Orthorhombic Mg2YSiGe from first principles

Mg2YSiGe was derived from Mg2YGe2 (I4/mmm) by making a 2 + 2 superlattice of Ge and Si (110) planes (on the ordered crystal's own axes).

We optimised the atoms and lattice with plane-wave r2SCAN in VASP, keeping the symmetry. For comparison we relaxed it with the machine-learned potential PET-OMat-S.

Computing times, on virtual CPUs of a shared Intel Xeon server
Method | k-points | One run
r2SCAN (VASP) | 6×6×3 | not given
r2SCAN (GPAW) | 6×6×3 | 42 min on 8 CPUs
HLE17 (VASP) | 6×6×3 | not given
PET-OMat-S | n/a | under 1 s on 1 CPU
One run is the wall time to compute the 20-atom cell from scratch, at fixed geometry with those k-points, plus any analysis of its bands, orbitals and charges, which differs between methods.

The density of states is a broadened average over interpolated bands, and can be 20% or more from the value at the Fermi level itself. The k-mesh alone can make changes of about 3% in the density of states, so its trend here is hardly resolved.

data_Mg2YSiGe
_symmetry_space_group_name_H-M 'Cmme'
_symmetry_Int_Tables_number 67
_cell_length_a 5.923
_cell_length_b 11.668
_cell_length_c 11.854
_cell_angle_alpha 90
_cell_angle_beta 90
_cell_angle_gamma 90
loop_
_atom_site_label
_atom_site_fract_x
_atom_site_fract_y
_atom_site_fract_z
Mg1 0.25 0 0.5
Mg2 0.25 0 0
Mg3 0.25 0 0.2528
Si1 0 0.1492 0.3757
Ge1 0 0.6442 0.1259
Y1 0 0.25 0.6218
Y2 0 0.25 0.1286

Formation energy (eV/atom): r2SCAN gives −0.456, PET-OMat-S gives −0.408
Volume per atom (Å³): r2SCAN gives 20.48, PET-OMat-S gives 20.77
Bulk modulus (GPa): PET-OMat-S gives 63
Density of states within 0.4 eV of E_F (states/eV per atom): r2SCAN gives 0.41

It has no band gap in r2SCAN.

At 0 K, PET-OMat-S finds no imaginary vibration in a supercell of 80 atoms.